Computed properties of PdAu4Cu3Sn4 (C2/m)

The starting structure is that of CuAuSn (I4/mmm), with 1/4 of the Cu replaced by Pd in one ordered arrangement.

Method
The geometry is from PBE (VASP, 500 eV cutoff) under symmetry constraints. Values from the machine-learned potential PET-OMAD-S follow a separate relaxation.

Computing times, on virtual CPUs of a shared server
Method | k-points | One run
PBE (VASP) | 6×6×5 | 2.2 min on 8 CPUs
PET-OMAD-S | n/a | under 1 s on 1 CPU
One run is the wall time to compute the 12-atom cell from scratch, at fixed geometry with those k-points, plus any analysis of its bands, orbitals and charges, which differs between methods.

The density of states is a broadened average over interpolated bands, and can be 20% or more from the value at the Fermi level itself.

Structure
The crystal is monoclinic (C2/m). Its primitive cell in POSCAR format:
PdAu4Cu3Sn4
1.0
6.5934 2.9374 0.0006
-6.5934 2.9374 0.0006
0 0.3432 5.871
Cu Pd Sn Au
3 1 4 4
Direct
0.5 0.5 0
0 0 0.5
0.5 0.5 0.5
0 0 0
0.0881 0.3979 0.7548
0.3979 0.0881 0.7548
0.6021 0.9119 0.2452
0.9119 0.6021 0.2452
0.8719 0.6029 0.7401
0.6029 0.8719 0.7401
0.3971 0.1281 0.2599
0.1281 0.3971 0.2599

Stability
At 0 K, PET-OMAD-S finds no imaginary vibration in a supercell of 24 atoms.

Properties
Formation energy (eV/atom): PBE gives −0.158, PET-OMAD-S gives −0.182
Volume per atom (Å³): PBE gives 18.95, PET-OMAD-S gives 17.88
Bulk modulus (GPa): PET-OMAD-S gives 108
Density of states within 0.4 eV of E_F (states/eV per atom): PBE gives 0.35

It has no band gap in PBE.